Relaxed structures: Na3AgO

In Na3AgO, one Ag atom in 7 was replaced by Cu, Cd or Hg. All runs used one cell of 35 atoms, in which the atoms and the lattice relaxed.

Na3AgO (R-3m), relaxed in PBEsol (VASP):
{"group": "R-3m", "cell": {"a": 6.503, "c": 7.96}, "sites": [["Ag", "3a", 0, 0, 0], ["Na", "9e", 0, 0.5, 0], ["O", "3b", 0, 0, 0.5]]}

Cu substituting for Ag in Na3AgO (R-3m), 1 in 7, relaxed in PBEsol (VASP):
{"group": "R-3", "cell": {"a": 17.182, "c": 7.95}, "sites": [["Ag", "18f", 0.0476, 0.2381, 0.6664], ["Cu", "3a", 0, 0, 0], ["Na", "9e", 0, 0.5, 0], ["Na", "18f", 0.0237, 0.6188, 0.3338], ["Na", "18f", 0.0238, 0.1186, 0.3323], ["Na", "18f", 0.0711, 0.8578, 0.0001], ["O", "3b", 0, 0, 0.5], ["O", "18f", 0.0476, 0.2379, 0.1666]]}

Cd substituting for Ag in Na3AgO (R-3m), 1 in 7, relaxed in PBEsol (VASP):
{"group": "R-3", "cell": {"a": 17.23, "c": 7.995}, "sites": [["Ag", "18f", 0.0467, 0.2363, 0.6705], ["Cd", "3a", 0, 0, 0], ["Na", "9e", 0, 0.5, 0], ["Na", "18f", 0.0243, 0.6199, 0.3312], ["Na", "18f", 0.0244, 0.1221, 0.3413], ["Na", "18f", 0.0738, 0.8532, 0.9994], ["O", "3b", 0, 0, 0.5], ["O", "18f", 0.0473, 0.2369, 0.1659]]}

Hg substituting for Ag in Na3AgO (R-3m), 1 in 7, relaxed in PBEsol (VASP):
{"group": "R-3", "cell": {"a": 17.214, "c": 7.987}, "sites": [["Ag", "18f", 0.0467, 0.2365, 0.6701], ["Hg", "3a", 0, 0, 0], ["Na", "9e", 0, 0.5, 0], ["Na", "18f", 0.0242, 0.6197, 0.3316], ["Na", "18f", 0.0243, 0.1218, 0.3406], ["Na", "18f", 0.0735, 0.8537, 0.9995], ["O", "3b", 0, 0, 0.5], ["O", "18f", 0.0473, 0.2367, 0.1658]]}
